BaFeV3O10 (P-1)

The starting structure is that of SrV4O10 (P-1), with the V on one of its sites replaced by Fe, and Sr replaced by Ba.

VASP relaxed the atoms and the lattice in PBE+U, with PBE PAW potentials (O, V_pv, Fe_pv, Ba_sv_GW), a 520 eV cutoff, Gaussian smearing of 0.05 eV, U = 3.25 eV on V d, U = 5.3 eV on Fe d and 4×3×3 k-points along the computed cell's own vectors. r2SCAN was run once at that geometry, with no U, from the same starting spins. The spins are collinear and spin–orbit coupling is left out, so no moment has an orbital part. An atom's moment is the part within a sphere round it, so the atoms' moments needn't add up to the cell's. In a test, such moments on V to Ni lay typically 0.2 to 0.4 μB from measured ordered moments. In a test, a search of spin orders like the one below ended with antiparallel spins for three in four known antiferromagnets, and with parallel ones for seven in eight ferromagnets.

Computing times, on virtual CPUs of a shared server
Method | k-points | Work | Runs | Total CPU time
PBE+U (VASP) | 4×3×3 | 1 cell of 30 atoms, relaxed | 5 | 7.3 h
r2SCAN (VASP) | 4×3×3 | 1 cell of 30 atoms, fixed geometry | 1 | 2.9 h
A total includes any relaxation, mostly from another method's geometry, and further runs for band edges, spin states, other properties or references, whose cells and meshes can differ.

The PBE+U formation energy is against the pure elements, each relaxed by the same method but with no U on V or Fe. It includes the fitted corrections of Wang et al. (2021) that the Materials Project uses: −0.687 eV for each O, −1.700 eV for each V and −2.256 eV for each Fe. In a test on known compounds, such values lay typically 0.05 eV per atom from measured enthalpies, and over 0.18 in one case of ten. It doesn't show whether the crystal is stable against other compounds.

The crystal is triclinic (P-1). Its 30-atom cell in JSON:
{"lattice_angstrom": [[6.2533, -0.0454, 0.0705], [2.1888, 7.0973, -0.0027], [0.444, -0.128, 9.604]], "species": ["O", "O", "O", "O", "O", "O", "O", "O", "O", "O", "O", "O", "O", "O", "O", "O", "O", "O", "O", "O", "V", "V", "V", "V", "V", "V", "Fe", "Fe", "Ba", "Ba"], "fractional": [[0.9306, 0.0188, 0.1724], [0.9279, 0.5226, 0.1582], [0.8156, 0.5505, 0.5853], [0.8355, 0.0398, 0.595], [0.7893, 0.2928, 0.3678], [0.7878, 0.815, 0.3659], [0.5584, 0.1233, 0.8289], [0.5542, 0.599, 0.8282], [0.5146, 0.6238, 0.3838], [0.5248, 0.1168, 0.3758], [0.4752, 0.8832, 0.6242], [0.4854, 0.3762, 0.6162], [0.4458, 0.401, 0.1718], [0.4416, 0.8767, 0.1711], [0.2122, 0.185, 0.6341], [0.2107, 0.7072, 0.6322], [0.1645, 0.9602, 0.405], [0.1844, 0.4495, 0.4147], [0.0721, 0.4774, 0.8418], [0.0694, 0.9812, 0.8276], [0.5362, 0.1206, 0.661], [0.4638, 0.8794, 0.339], [0.874, 0.0339, 0.3446], [0.5402, 0.614, 0.6564], [0.4598, 0.386, 0.3436], [0.126, 0.9661, 0.6554], [0.8797, 0.5311, 0.3446], [0.1203, 0.4689, 0.6554], [0.8363, 0.3085, 0.9816], [0.1637, 0.6915, 0.0184]]}

Spin moments in μB, in the same order of atoms:
PBE+U: −0.01 0.27 −0.02 0.00 0.03 0.03 0.00 0.00 0.03 0.00 0.00 −0.03 0.00 0.00 −0.03 −0.03 0.00 0.02 −0.27 0.01 −0.02 0.02 0.10 −0.07 0.07 −0.10 4.19 −4.19 0.00 0.00
r2SCAN: −0.01 0.36 −0.04 0.00 0.05 0.05 0.00 0.00 0.04 0.00 0.00 −0.04 0.00 0.00 −0.05 −0.05 0.00 0.04 −0.36 0.01 −0.04 0.04 0.14 −0.07 0.07 −0.14 3.95 −3.95 0.00 0.00

Property | Method and value
Net spin moment of the 30-atom cell | PBE+U gives 0.00 μB, r2SCAN gives 0.00 μB
Formation energy | PBE+U gives −2.380 eV/atom
Volume | PBE+U gives 14.23 Å³ per atom

In PBE+U the state given has antiparallel spins that cancel, and a gap at the computed k-points. Its spins started with sizes of 5 μB on Fe. The crystal was first relaxed from a start with parallel spins, and one other pattern of signs was then tried at that geometry. That lay 4 meV per atom of Fe below the first state, so it was relaxed in its turn and is the one given. The first had parallel spins, with a net moment of 10.00 μB for this cell. So small a difference leaves the true order open. The relaxation kept the symmetry of the atoms and their starting spins. Any distortions of under 0.02 Å were then averaged out.